Relaxed structures: Al3NPAs

Hydrostatic pressure was applied to Al3NPAs. The atoms and the lattice relaxed at each pressure.

Al3NPAs (P3m1), relaxed in r2SCAN (VASP):
{"group": "P3m1", "cell": {"a": 3.662, "c": 9.076}, "sites": [["Al", "1a", 0, 0, 0.9947], ["Al", "1b", "1/3", "2/3", 0.3756], ["Al", "1c", "2/3", "1/3", 0.6381], ["As", "1a", 0, 0, 0.2619], ["N", "1b", "1/3", "2/3", 0.5833], ["P", "1c", "2/3", "1/3", 0.8964]]}

Al3NPAs (P3m1), relaxed in PBEsol (VASP):
{"group": "P3m1", "cell": {"a": 3.651, "c": 9.129}, "sites": [["Al", "1a", 0, 0, 0.994], ["Al", "1b", "1/3", "2/3", 0.3783], ["Al", "1c", "2/3", "1/3", 0.637], ["As", "1a", 0, 0, 0.2609], ["N", "1b", "1/3", "2/3", 0.585], ["P", "1c", "2/3", "1/3", 0.8949]]}

Al3NPAs (P3m1), relaxed in WC (GPAW):
{"group": "P3m1", "cell": {"a": 3.655, "c": 9.128}, "sites": [["Al", "1a", 0, 0, 0.994], ["Al", "1b", "1/3", "2/3", 0.3778], ["Al", "1c", "2/3", "1/3", 0.6372], ["As", "1a", 0, 0, 0.2609], ["N", "1b", "1/3", "2/3", 0.585], ["P", "1c", "2/3", "1/3", 0.8951]]}

Al3NPAs (P3m1), relaxed in vdW-DF3-opt2 (Quantum ESPRESSO):
{"group": "P3m1", "cell": {"a": 3.677, "c": 9.126}, "sites": [["Al", "1a", 0, 0, 0.9954], ["Al", "1b", "1/3", "2/3", 0.3751], ["Al", "1c", "2/3", "1/3", 0.6378], ["As", "1a", 0, 0, 0.2618], ["N", "1b", "1/3", "2/3", 0.5834], ["P", "1c", "2/3", "1/3", 0.8965]]}

Al3NPAs (P3m1), relaxed in TPSS (VASP):
{"group": "P3m1", "cell": {"a": 3.676, "c": 9.112}, "sites": [["Al", "1a", 0, 0, 0.9941], ["Al", "1b", "1/3", "2/3", 0.3764], ["Al", "1c", "2/3", "1/3", 0.6376], ["As", "1a", 0, 0, 0.2619], ["N", "1b", "1/3", "2/3", 0.5841], ["P", "1c", "2/3", "1/3", 0.8959]]}

Al3NPAs (P3m1), relaxed in HSE06 (VASP):
{"group": "P3m1", "cell": {"a": 3.661, "c": 9.053}, "sites": [["Al", "1a", 0, 0, 0.9951], ["Al", "1b", "1/3", "2/3", 0.3749], ["Al", "1c", "2/3", "1/3", 0.6379], ["As", "1a", 0, 0, 0.2625], ["N", "1b", "1/3", "2/3", 0.5832], ["P", "1c", "2/3", "1/3", 0.8963]]}

Al3NPAs (P3m1), relaxed in r2SCAN0 (VASP):
{"group": "P3m1", "cell": {"a": 3.644, "c": 9.025}, "sites": [["Al", "1a", 0, 0, 0.9955], ["Al", "1b", "1/3", "2/3", 0.3748], ["Al", "1c", "2/3", "1/3", 0.6381], ["As", "1a", 0, 0, 0.2624], ["N", "1b", "1/3", "2/3", 0.5828], ["P", "1c", "2/3", "1/3", 0.8964]]}

Al3NPAs (P3m1), at 4 GPa, relaxed in r2SCAN (VASP):
{"group": "P3m1", "cell": {"a": 3.61, "c": 8.993}, "sites": [["Al", "1a", 0, 0, 0.995], ["Al", "1b", "1/3", "2/3", 0.3763], ["Al", "1c", "2/3", "1/3", 0.6377], ["As", "1a", 0, 0, 0.261], ["N", "1b", "1/3", "2/3", 0.5845], ["P", "1c", "2/3", "1/3", 0.8954]]}

Al3NPAs (P3m1), at 4 GPa, relaxed in PBEsol (VASP):
{"group": "P3m1", "cell": {"a": 3.596, "c": 9.046}, "sites": [["Al", "1a", 0, 0, 0.9944], ["Al", "1b", "1/3", "2/3", 0.3791], ["Al", "1c", "2/3", "1/3", 0.6366], ["As", "1a", 0, 0, 0.2599], ["N", "1b", "1/3", "2/3", 0.5863], ["P", "1c", "2/3", "1/3", 0.8937]]}

Al3NPAs (P3m1), at 4 GPa, relaxed in WC (GPAW):
{"group": "P3m1", "cell": {"a": 3.601, "c": 9.043}, "sites": [["Al", "1a", 0, 0, 0.9944], ["Al", "1b", "1/3", "2/3", 0.3785], ["Al", "1c", "2/3", "1/3", 0.6369], ["As", "1a", 0, 0, 0.26], ["N", "1b", "1/3", "2/3", 0.5862], ["P", "1c", "2/3", "1/3", 0.894]]}

Al3NPAs (P3m1), at 4 GPa, relaxed in vdW-DF3-opt2 (Quantum ESPRESSO):
{"group": "P3m1", "cell": {"a": 3.622, "c": 9.036}, "sites": [["Al", "1a", 0, 0, 0.9957], ["Al", "1b", "1/3", "2/3", 0.3758], ["Al", "1c", "2/3", "1/3", 0.6374], ["As", "1a", 0, 0, 0.2609], ["N", "1b", "1/3", "2/3", 0.5847], ["P", "1c", "2/3", "1/3", 0.8954]]}

Al3NPAs (P3m1), at 4 GPa, relaxed in TPSS (VASP):
{"group": "P3m1", "cell": {"a": 3.621, "c": 9.025}, "sites": [["Al", "1a", 0, 0, 0.9944], ["Al", "1b", "1/3", "2/3", 0.3771], ["Al", "1c", "2/3", "1/3", 0.6372], ["As", "1a", 0, 0, 0.261], ["N", "1b", "1/3", "2/3", 0.5854], ["P", "1c", "2/3", "1/3", 0.8949]]}

Al3NPAs (P3m1), at 4 GPa, relaxed in HSE06 (VASP):
{"group": "P3m1", "cell": {"a": 3.609, "c": 8.975}, "sites": [["Al", "1a", 0, 0, 0.9953], ["Al", "1b", "1/3", "2/3", 0.3757], ["Al", "1c", "2/3", "1/3", 0.6375], ["As", "1a", 0, 0, 0.2616], ["N", "1b", "1/3", "2/3", 0.5845], ["P", "1c", "2/3", "1/3", 0.8953]]}

Al3NPAs (P3m1), at 4 GPa, relaxed in r2SCAN0 (VASP):
{"group": "P3m1", "cell": {"a": 3.595, "c": 8.952}, "sites": [["Al", "1a", 0, 0, 0.9957], ["Al", "1b", "1/3", "2/3", 0.3755], ["Al", "1c", "2/3", "1/3", 0.6378], ["As", "1a", 0, 0, 0.2616], ["N", "1b", "1/3", "2/3", 0.5839], ["P", "1c", "2/3", "1/3", 0.8955]]}

Al3NPAs (P3m1), at 8 GPa, relaxed in r2SCAN (VASP):
{"group": "P3m1", "cell": {"a": 3.566, "c": 8.922}, "sites": [["Al", "1a", 0, 0, 0.9953], ["Al", "1b", "1/3", "2/3", 0.3769], ["Al", "1c", "2/3", "1/3", 0.6374], ["As", "1a", 0, 0, 0.2603], ["N", "1b", "1/3", "2/3", 0.5855], ["P", "1c", "2/3", "1/3", 0.8945]]}

Al3NPAs (P3m1), at 8 GPa, relaxed in PBEsol (VASP):
{"group": "P3m1", "cell": {"a": 3.547, "c": 8.971}, "sites": [["Al", "1a", 0, 0, 0.9949], ["Al", "1b", "1/3", "2/3", 0.3796], ["Al", "1c", "2/3", "1/3", 0.6365], ["As", "1a", 0, 0, 0.259], ["N", "1b", "1/3", "2/3", 0.5874], ["P", "1c", "2/3", "1/3", 0.8926]]}

Al3NPAs (P3m1), at 8 GPa, relaxed in WC (GPAW):
{"group": "P3m1", "cell": {"a": 3.551, "c": 8.978}, "sites": [["Al", "1a", 0, 0, 0.9948], ["Al", "1b", "1/3", "2/3", 0.3795], ["Al", "1c", "2/3", "1/3", 0.6366], ["As", "1a", 0, 0, 0.259], ["N", "1b", "1/3", "2/3", 0.5875], ["P", "1c", "2/3", "1/3", 0.8927]]}

Al3NPAs (P3m1), at 8 GPa, relaxed in vdW-DF3-opt2 (Quantum ESPRESSO):
{"group": "P3m1", "cell": {"a": 3.574, "c": 8.961}, "sites": [["Al", "1a", 0, 0, 0.9961], ["Al", "1b", "1/3", "2/3", 0.3765], ["Al", "1c", "2/3", "1/3", 0.6371], ["As", "1a", 0, 0, 0.2602], ["N", "1b", "1/3", "2/3", 0.5858], ["P", "1c", "2/3", "1/3", 0.8944]]}

Al3NPAs (P3m1), at 8 GPa, relaxed in TPSS (VASP):
{"group": "P3m1", "cell": {"a": 3.574, "c": 8.952}, "sites": [["Al", "1a", 0, 0, 0.9948], ["Al", "1b", "1/3", "2/3", 0.3779], ["Al", "1c", "2/3", "1/3", 0.6368], ["As", "1a", 0, 0, 0.2602], ["N", "1b", "1/3", "2/3", 0.5865], ["P", "1c", "2/3", "1/3", 0.8939]]}

Al3NPAs (P3m1), at 8 GPa, relaxed in HSE06 (VASP):
{"group": "P3m1", "cell": {"a": 3.564, "c": 8.908}, "sites": [["Al", "1a", 0, 0, 0.9956], ["Al", "1b", "1/3", "2/3", 0.3765], ["Al", "1c", "2/3", "1/3", 0.6372], ["As", "1a", 0, 0, 0.2608], ["N", "1b", "1/3", "2/3", 0.5855], ["P", "1c", "2/3", "1/3", 0.8944]]}

Al3NPAs (P3m1), at 8 GPa, relaxed in r2SCAN0 (VASP):
{"group": "P3m1", "cell": {"a": 3.553, "c": 8.888}, "sites": [["Al", "1a", 0, 0, 0.996], ["Al", "1b", "1/3", "2/3", 0.3763], ["Al", "1c", "2/3", "1/3", 0.6374], ["As", "1a", 0, 0, 0.2608], ["N", "1b", "1/3", "2/3", 0.5848], ["P", "1c", "2/3", "1/3", 0.8946]]}

Al3NPAs (P3m1), at 16 GPa, relaxed in r2SCAN (VASP):
{"group": "P3m1", "cell": {"a": 3.49, "c": 8.809}, "sites": [["Al", "1a", 0, 0, 0.9959], ["Al", "1b", "1/3", "2/3", 0.3782], ["Al", "1c", "2/3", "1/3", 0.6368], ["As", "1a", 0, 0, 0.2591], ["N", "1b", "1/3", "2/3", 0.5871], ["P", "1c", "2/3", "1/3", 0.8929]]}

Al3NPAs (P3m1), at 16 GPa, relaxed in PBEsol (VASP):
{"group": "P3m1", "cell": {"a": 3.464, "c": 8.865}, "sites": [["Al", "1a", 0, 0, 0.9957], ["Al", "1b", "1/3", "2/3", 0.3812], ["Al", "1c", "2/3", "1/3", 0.636], ["As", "1a", 0, 0, 0.2575], ["N", "1b", "1/3", "2/3", 0.5891], ["P", "1c", "2/3", "1/3", 0.8905]]}

Al3NPAs (P3m1), at 16 GPa, relaxed in WC (GPAW):
{"group": "P3m1", "cell": {"a": 3.469, "c": 8.868}, "sites": [["Al", "1a", 0, 0, 0.9956], ["Al", "1b", "1/3", "2/3", 0.3809], ["Al", "1c", "2/3", "1/3", 0.6363], ["As", "1a", 0, 0, 0.2575], ["N", "1b", "1/3", "2/3", 0.5891], ["P", "1c", "2/3", "1/3", 0.8907]]}

Al3NPAs (P3m1), at 16 GPa, relaxed in vdW-DF3-opt2 (Quantum ESPRESSO):
{"group": "P3m1", "cell": {"a": 3.484, "c": 8.87}, "sites": [["Al", "1a", 0, 0, 0.9965], ["Al", "1b", "1/3", "2/3", 0.3791], ["Al", "1c", "2/3", "1/3", 0.6366], ["As", "1a", 0, 0, 0.258], ["N", "1b", "1/3", "2/3", 0.5878], ["P", "1c", "2/3", "1/3", 0.8919]]}

Al3NPAs (P3m1), at 16 GPa, relaxed in TPSS (VASP):
{"group": "P3m1", "cell": {"a": 3.483, "c": 8.866}, "sites": [["Al", "1a", 0, 0, 0.9952], ["Al", "1b", "1/3", "2/3", 0.3805], ["Al", "1c", "2/3", "1/3", 0.6365], ["As", "1a", 0, 0, 0.2579], ["N", "1b", "1/3", "2/3", 0.5885], ["P", "1c", "2/3", "1/3", 0.8914]]}

Al3NPAs (P3m1), at 16 GPa, relaxed in HSE06 (VASP):
{"group": "P3m1", "cell": {"a": 3.488, "c": 8.797}, "sites": [["Al", "1a", 0, 0, 0.9962], ["Al", "1b", "1/3", "2/3", 0.3778], ["Al", "1c", "2/3", "1/3", 0.6366], ["As", "1a", 0, 0, 0.2596], ["N", "1b", "1/3", "2/3", 0.5871], ["P", "1c", "2/3", "1/3", 0.8927]]}

Al3NPAs (P3m1), at 16 GPa, relaxed in r2SCAN0 (VASP):
{"group": "P3m1", "cell": {"a": 3.48, "c": 8.779}, "sites": [["Al", "1a", 0, 0, 0.9966], ["Al", "1b", "1/3", "2/3", 0.3775], ["Al", "1c", "2/3", "1/3", 0.6369], ["As", "1a", 0, 0, 0.2596], ["N", "1b", "1/3", "2/3", 0.5863], ["P", "1c", "2/3", "1/3", 0.8931]]}
